Computed properties of Sn2Se3Te (Cc)

This crystal was derived from Zr2Se3Te (Cc) by replacing Zr by Sn.

How was it computed?
VASP relaxed the cell in rev-vdW-DF2, with PBE PAW potentials (Se, Sn_d, Te), a 450 eV cutoff, Gaussian smearing of 0.1 eV. That geometry also served for r2SCAN+D3(BJ) (VASP).

Computing times, on virtual CPUs of a shared Intel Xeon server
Method | k-points | One run
rev-vdW-DF2 (VASP) | 5×5×6 | 1.9 min on 8 CPUs
r2SCAN+D3(BJ) (VASP) | 5×5×6 | 4 min on 4 CPUs
HSE06+D3(BJ) (VASP) | 3×3×3 | 13 min on 16 CPUs
One run is the wall time to compute the 12-atom cell from scratch, at fixed geometry with those k-points, plus any analysis of its bands, orbitals and charges, which differs between methods.

The density of states is a broadened average over interpolated bands, and can be 20% or more from the value at the Fermi level itself.

Where are the atoms?
{"space_group": "Cc (No. 9)", "abc_angstrom": [12.956, 7.911, 6.837], "angles": [90, 108.98, 90], "sites": [["Se", "4a", 0.371, 0.1226, 0.2573], ["Se", "4a", 0.3693, 0.6286, 0.2549], ["Se", "4a", 0.1288, 0.1184, 0.7481], ["Sn", "4a", 0.4993, 0.3794, 0.4944], ["Sn", "4a", 0.0016, 0.6298, 0.0108], ["Te", "4a", 0.1506, 0.3682, 0.2591]]}

What does the calculation predict?
Formation energy (eV/atom): rev-vdW-DF2 gives −0.255
Volume per atom (Å³): rev-vdW-DF2 gives 27.61
Density of states within 0.4 eV of E_F (states/eV per atom): rev-vdW-DF2 gives 0.44, r2SCAN+D3(BJ) gives 0.31

It has no band gap in rev-vdW-DF2, and the states at the Fermi level are mainly Se p and Te p.